Trigonal Nb3V8Ru from first principles

The starting structure is a calculated one from the Alexandria database (agm003585150).

We optimised the atoms and lattice with plane-wave r2SCAN in our DFT code, keeping the symmetry. We then ran r2SCAN-L (VASP) on the result. For comparison we relaxed it with PBEsol (our DFT code) and the machine-learned potential PET-MAD-S 1.6.

Computing times, on virtual CPUs of a shared AMD EPYC server
Method | k-points | One run
r2SCAN (our DFT code) | 7×7×7 | 76 s on 2 CPUs
r2SCAN (VASP) | 7×7×7 | not given
PBEsol (our DFT code) | 7×7×7 | 79 s on 1 CPU
r2SCAN-L (VASP) | 7×7×7 | not given
r2SCAN+SOC (our DFT code) | 7×7×7 | 2.8 min on 2 CPUs
HSE06 (our DFT code) | 7×7×7 | 1.8 min on 12 CPUs
PET-MAD-S 1.6 | n/a | under 1 s on 1 CPU
One run is the wall time to compute the 12-atom cell from scratch, at fixed geometry with those k-points, plus any analysis of its bands, orbitals and charges, which differs between methods.

r2SCAN-L is an orbital-free form of r2SCAN, which takes the density's Laplacian in place of the kinetic energy density. The density of states is a broadened average over interpolated bands, and can be 20% or more from the value at the Fermi level itself. The k-mesh alone can make changes of about 3% in the density of states, so its trend here is hardly resolved.

The crystal is trigonal, R3m (No. 160, hexagonal axes), with a = 5.003 Å, c = 24.342 Å. Its sites are V 3a (0, 0, 0.3120), 3a (0, 0, 0.8136), 9b (0.5004, 0.0007, 0.0611), 9b (0.3338, 0.1669, 0.2308); Nb 3a (0, 0, 0.0000), 3a (0, 0, 0.1251), 3a (0, 0, 0.5003); Ru 3a (0, 0, 0.6250).

At 0 K, PBEsol finds no imaginary vibration at the zone centre.

Property | r2SCAN | PBEsol | PET-MAD-S 1.6 | r2SCAN-L
Formation energy (eV/atom) | −0.071 | −0.051 | −0.011 | n/a
Bulk modulus (GPa) | n/a | 208 | 157 | n/a
Density of states within 0.4 eV of E_F (states/eV per atom) | 0.80 | 0.92 | n/a | 0.89
Shear modulus (GPa) | n/a | 72 | 52 | n/a

The hybrid HSE06 in our DFT code disagrees on the density of states within 0.4 eV of E_F, giving 0.48 states/eV per atom.